Sr3CaNi4C4 (I-42m)

This crystal was derived from CaNiN (P42/mmc) by replacing N by C, then replacing 75% of the Ca by Sr in an ordered pattern.

Structure relaxed by r2SCAN in our DFT code. Relaxed separately: the hybrid HSE06 (our DFT code) and PBEsol (our DFT code).

Computing times, on virtual CPUs of a shared AMD EPYC server
Method | k-points | One run
r2SCAN (our DFT code) | 6×6×6 | 72 s on 1 CPU
PBEsol (our DFT code) | 6×6×6 | 46 s on 1 CPU
v2-sregTM (VASP) | 6×6×6 | not given
revTPSS (VASP) | 6×6×6 | not given
HSE06 (our DFT code) | 6×6×6 | 81 s on 8 CPUs
One run is the wall time to compute the 12-atom cell from scratch, at fixed geometry with those k-points, plus any analysis of its bands, orbitals and charges, which differs between methods.

The properties listed below are for a state with no moment on Ni. The formation energy's elemental references include diamond-cubic C. HSE06 tends to make a metal's bands too wide and its moments too large, so a GGA is often nearer to measurement. The density of states is a broadened average over interpolated bands, and can be 20% or more from the value at the Fermi level itself.

The crystal is tetragonal (I-42m). Its primitive cell in POSCAR format:
Sr3CaNi4C4
1.0
-3.6162 3.6162 0
-3.6162 -3.6162 0
3.6162 0 7.9378
C Sr Ca Ni
4 3 1 4
Direct
0.24 0.7532 0.9932
0.7532 0.24 0.9932
0.9968 0.9968 0.5068
0.51 0.51 0.5068
0.126 0.126 0.2521
0.624 0.624 0.2479
0.375 0.375 0.75
0.875 0.875 0.75
0.9963 0.4963 0.9926
0.4963 0.9963 0.9926
0.2537 0.7537 0.5074
0.7537 0.2537 0.5074

Property | Method and value
Formation energy (eV/atom) | r2SCAN gives 0.010, HSE06 gives 0.164, PBEsol gives 0.097
Volume per atom (Å³) | r2SCAN gives 17.30, HSE06 gives 17.29, PBEsol gives 16.88
Bulk modulus (GPa) | PBEsol gives 95
Density of states within 0.4 eV of E_F (states/eV per atom) | r2SCAN gives 0.42, HSE06 gives 0.32, PBEsol gives 0.46

It has no band gap in r2SCAN, and the states at the Fermi level are mainly C p and Ni d. It has none in HSE06 either.

At 0 K, r2SCAN finds no imaginary vibration at the zone centre, though the machine-learned potential PET-OMat-S finds a vibration that is very soft or unstable. Its r2SCAN energy of mixing from CaNiC and SrNiC in the P42/mmc structure is +5 meV/atom.